Relaxed structures: ZrVSn

In ZrVSn, a fraction x of the Sn atoms was replaced by Ge. Every composition used one cell of 12 atoms with 4 of these sites, and the atoms and the lattice relaxed.

ZrVSn (P4/nmm), relaxed in PBEsol (our DFT code):
{"group": "P4/nmm", "origin": 2, "cell": {"a": 3.856, "c": 7.672}, "sites": [["Sn", "2c", 0.25, 0.25, 0.7505], ["V", "2a", 0.25, 0.75, 0], ["Zr", "2c", 0.25, 0.25, 0.3648]]}

ZrVSn (P4/nmm), relaxed in optPBE-vdW (VASP):
{"group": "P4/nmm", "origin": 2, "cell": {"a": 3.91, "c": 7.781}, "sites": [["Sn", "2c", 0.25, 0.25, 0.2496], ["V", "2a", 0.25, 0.75, 0], ["Zr", "2c", 0.25, 0.25, 0.6344]]}

ZrVSn (P4/nmm), relaxed in HSE12s (our DFT code):
{"group": "P4/nmm", "origin": 2, "cell": {"a": 3.87, "c": 7.718}, "sites": [["Sn", "2c", 0.25, 0.25, 0.752], ["V", "2a", 0.25, 0.75, 0], ["Zr", "2c", 0.25, 0.25, 0.3651]]}

Zr4V4Sn3Ge (I4mm), relaxed in optPBE-vdW (VASP):
{"group": "I4mm", "cell": {"a": 5.483, "c": 15.327}, "sites": [["Ge", "2a", 0, 0, 0.1227], ["Sn", "2a", 0, 0, 0.628], ["Sn", "4b", 0, 0.5, 0.3743], ["V", "8c", 0.2361, 0.2361, 0.2467], ["Zr", "2a", 0, 0, 0.4334], ["Zr", "2a", 0, 0, 0.9375], ["Zr", "4b", 0, 0.5, 0.0714]]}

Zr4V4Sn3Ge (I4mm), relaxed in r2SCAN (our DFT code):
{"group": "I4mm", "cell": {"a": 5.459, "c": 15.233}, "sites": [["Ge", "2a", 0, 0, 0.1234], ["Sn", "2a", 0, 0, 0.6284], ["Sn", "4b", 0, 0.5, 0.3739], ["V", "8c", 0.2358, 0.2358, 0.2469], ["Zr", "2a", 0, 0, 0.4326], ["Zr", "2a", 0, 0, 0.9366], ["Zr", "4b", 0, 0.5, 0.0718]]}

Zr4V4Sn3Ge (I4mm), relaxed in HSE12s (our DFT code):
{"group": "I4mm", "cell": {"a": 5.429, "c": 15.219}, "sites": [["Ge", "2a", 0, 0, 0.1233], ["Sn", "2a", 0, 0, 0.6297], ["Sn", "4b", 0, 0.5, 0.3734], ["V", "8c", 0.2313, 0.2313, 0.247], ["Zr", "2a", 0, 0, 0.4328], ["Zr", "2a", 0, 0, 0.9376], ["Zr", "4b", 0, 0.5, 0.071]]}

Zr2V2SnGe (Imma), relaxed in optPBE-vdW (VASP):
{"group": "Imma", "cell": {"a": 5.415, "b": 5.447, "c": 15.084}, "sites": [["Ge", "4e", 0, 0.25, 0.6239], ["Sn", "4e", 0, 0.25, 0.1276], ["V", "8g", 0.25, 0.0219, 0.75], ["Zr", "4e", 0, 0.25, 0.4329], ["Zr", "4e", 0, 0.25, 0.9293]]}

Zr2V2SnGe (Imma), relaxed in r2SCAN (our DFT code):
{"group": "Imma", "cell": {"a": 5.389, "b": 5.419, "c": 15.009}, "sites": [["Ge", "4e", 0, 0.25, 0.1247], ["Sn", "4e", 0, 0.25, 0.6279], ["V", "8g", 0.25, 0.0223, 0.25], ["Zr", "4e", 0, 0.25, 0.429], ["Zr", "4e", 0, 0.25, 0.9325]]}

Zr2V2SnGe (Imma), relaxed in HSE12s (our DFT code):
{"group": "Imma", "cell": {"a": 5.353, "b": 5.392, "c": 14.985}, "sites": [["Ge", "4e", 0, 0.25, 0.1255], ["Sn", "4e", 0, 0.25, 0.6284], ["V", "8g", 0.25, 0.0234, 0.25], ["Zr", "4e", 0, 0.25, 0.4291], ["Zr", "4e", 0, 0.25, 0.9335]]}

Zr2V2SnGe (Imma), relaxed in HSE06 (our DFT code):
{"group": "Imma", "cell": {"a": 5.357, "b": 5.394, "c": 14.995}, "sites": [["Ge", "4e", 0, 0.25, 0.3748], ["Sn", "4e", 0, 0.25, 0.8715], ["V", "8g", 0.25, 0.0242, 0.25], ["Zr", "4e", 0, 0.25, 0.0705], ["Zr", "4e", 0, 0.25, 0.5664]]}

Zr4V4SnGe3 (I4mm), relaxed in optPBE-vdW (VASP):
{"group": "I4mm", "cell": {"a": 5.349, "c": 14.934}, "sites": [["Ge", "2a", 0, 0, 0.375], ["Ge", "4b", 0, 0.5, 0.1258], ["Sn", "2a", 0, 0, 0.8723], ["V", "8c", 0.241, 0.241, 0.247], ["Zr", "2a", 0, 0, 0.0734], ["Zr", "2a", 0, 0, 0.5709], ["Zr", "4b", 0, 0.5, 0.4343]]}

Zr4V4SnGe3 (I4mm), relaxed in r2SCAN (our DFT code):
{"group": "I4mm", "cell": {"a": 5.323, "c": 14.857}, "sites": [["Ge", "2a", 0, 0, 0.3742], ["Ge", "4b", 0, 0.5, 0.1265], ["Sn", "2a", 0, 0, 0.872], ["V", "8c", 0.2408, 0.2408, 0.2471], ["Zr", "2a", 0, 0, 0.0736], ["Zr", "2a", 0, 0, 0.5712], ["Zr", "4b", 0, 0.5, 0.4338]]}

Zr4V4SnGe3 (I4mm), relaxed in HSE12s (our DFT code):
{"group": "I4mm", "cell": {"a": 5.299, "c": 14.827}, "sites": [["Ge", "2a", 0, 0, 0.3746], ["Ge", "4b", 0, 0.5, 0.1272], ["Sn", "2a", 0, 0, 0.8706], ["V", "8c", 0.2365, 0.2365, 0.2473], ["Zr", "2a", 0, 0, 0.073], ["Zr", "2a", 0, 0, 0.5704], ["Zr", "4b", 0, 0.5, 0.434]]}

ZrVGe (P4/nmm), relaxed in PBEsol (our DFT code):
{"group": "P4/nmm", "origin": 2, "cell": {"a": 3.684, "c": 7.27}, "sites": [["Ge", "2c", 0.25, 0.25, 0.2474], ["V", "2a", 0.25, 0.75, 0], ["Zr", "2c", 0.25, 0.25, 0.6398]]}

ZrVGe (P4/nmm), relaxed in optPBE-vdW (VASP):
{"group": "P4/nmm", "origin": 2, "cell": {"a": 3.733, "c": 7.362}, "sites": [["Ge", "2c", 0.25, 0.25, 0.2476], ["V", "2a", 0.25, 0.75, 0], ["Zr", "2c", 0.25, 0.25, 0.6394]]}

ZrVGe (P4/nmm), relaxed in HSE12s (our DFT code):
{"group": "P4/nmm", "origin": 2, "cell": {"a": 3.694, "c": 7.311}, "sites": [["Ge", "2c", 0.25, 0.25, 0.2449], ["V", "2a", 0.25, 0.75, 0], ["Zr", "2c", 0.25, 0.25, 0.6392]]}
